Cs3Li3As2 (R-3m)

The starting structure is a calculated one, made by putting other elements into a structure from the Materials Project or the Crystallography Open Database and relaxing it with the learned potential PET-OMat.

Structure relaxed by HSE06 in our DFT code. Also run on that structure: G0W0@PBEsol (VASP). Relaxed separately: r2SCAN (our DFT code).

Computing times, on virtual CPUs of a shared AMD EPYC server
Method | k-points | One run
HSE06 (our DFT code) | 5×5×5 | 38 s on 4 CPUs
r2SCAN (our DFT code) | 5×5×5 | 28 s on 1 CPU
r2SCAN+D3(BJ)-ATM (our DFT code) | 5×5×5 | 17 s on 1 CPU
SCAN+rVV10 (VASP) | 5×5×5 | not given
DD-r2SCANH (VASP) | 3×3×3 | not given
G0W0@PBEsol (VASP) | 3×3×3 | not given
evGW@r2SCAN (VASP) | 2×2×2 | not given
One run is the wall time to compute the 8-atom cell from scratch, at fixed geometry with those k-points, plus any analysis of its bands, orbitals and charges, which differs between methods. One run of DD-r2SCANH (VASP) leaves out the run for its permittivity.

The G0W0@PBEsol gap is rough, as its basis and k-mesh aren't fully converged.

The crystal is trigonal (R-3m). Its primitive cell in fractional coordinates:
a, b, c = 6.53, 6.53, 8.324 Å; α, β, γ = 113.1°, 113.1°, 60°
Li 0 0 0.5
Li 0.5 0 0.5
Li 0 0.5 0.5
As 0.2389 0.2389 0.7167
As 0.7611 0.7611 0.2833
Cs 0 0 0
Cs 0.4019 0.4019 0.2057
Cs 0.5981 0.5981 0.7943

Property | HSE06 | G0W0@PBEsol | r2SCAN
Band gap (eV) | 1.66 | 1.88 | 1.51
Formation energy (eV/atom) | −0.551 | n/a | −0.632
Volume per atom (Å³) | 34.25 | n/a | 34.22
Harmonic-mean electron mass (m_e) | n/a | n/a | 0.229
Harmonic-mean hole mass (m_e) | n/a | n/a | 1.94

In HSE06 the gap is indirect. evGW@r2SCAN tends to overestimate gaps. The self-consistent evGW@r2SCAN in the program VASP gives a band gap of 2.35 eV. LDA in our DFT code disagrees on the volume per atom, giving 30.84 Å³. All-electron WC in the program FLEUR disagrees on the band gap, giving 0.95 eV.

At 0 K, HSE06 finds no imaginary vibration at the zone centre.